Relaxed structures: TaWS2Se2

The amount of Sb in TaWS2Se2 was varied, by putting it in place of one Se atom (next to 3 Ta) in cells of 24 and 12 atoms. In each cell the atoms and the lattice relaxed.

Sb substituting for Se (next to 3 Ta) in TaWS2Se2 (P3m1), 12.5% Sb, relaxed in PBE+D3(BJ) (VASP):
{"group": "P3m1", "cell": {"a": 6.497, "c": 12.702}, "sites": [["S", "1a", 0, 0, 0.3928], ["S", "1b", "1/3", "2/3", 0.8713], ["S", "3d", 0.3343, 0.1671, 0.8703], ["S", "3d", 0.5022, 0.0044, 0.3852], ["Sb", "1a", 0, 0, 0.0831], ["Se", "1b", "1/3", "2/3", 0.6151], ["Se", "3d", 0.0025, 0.5013, 0.1216], ["Se", "3d", 0.3334, 0.1667, 0.6156], ["Ta", "1b", "1/3", "2/3", 0.2615], ["Ta", "3d", 0.3225, 0.1613, 0.2659], ["W", "1a", 0, 0, 0.7501], ["W", "3d", 0.0009, 0.5005, 0.7501]]}

Sb substituting for Se (next to 3 Ta) in TaWS2Se2 (P3m1), 25% Sb, relaxed in PBE+D3(BJ) (VASP):
12
Lattice="3.2492 0 0 -1.6246 2.8139 0 0 0 25.514" pbc="T T T"
Sb 1.625 0.938 1.249
Ta 0 1.876 3.587
S 1.625 0.938 5.139
Se 0 1.876 8.039
W 1.625 0.938 9.746
S 0 1.876 11.274
Se 1.625 0.938 14.227
Ta 0 1.876 15.987
S 1.625 0.938 17.553
Se 0 1.876 20.443
W 1.625 0.938 22.155
S 0 1.876 23.684
